Relaxed structures: La4GeAsSe2

In La4GeAsSe2, every La atom was replaced by Y, Gd or Lu. Each began in the structure of La4GeAsSe2, and the atoms and the lattice relaxed within its symmetry.

Lu4GeAsSe2 (P2/m), relaxed in r2SCAN (VASP):
{"group": "P2/m", "cell": {"a": 6.97, "b": 4.017, "c": 6.973, "beta": 109.46}, "sites": [["As", "1e", 0.5, 0.5, 0], ["Ge", "1a", 0, 0, 0], ["Lu", "2m", 0.2511, 0, 0.7653], ["Lu", "2n", 0.2418, 0.5, 0.2345], ["Se", "1f", 0, 0.5, 0.5], ["Se", "1g", 0.5, 0, 0.5]]}
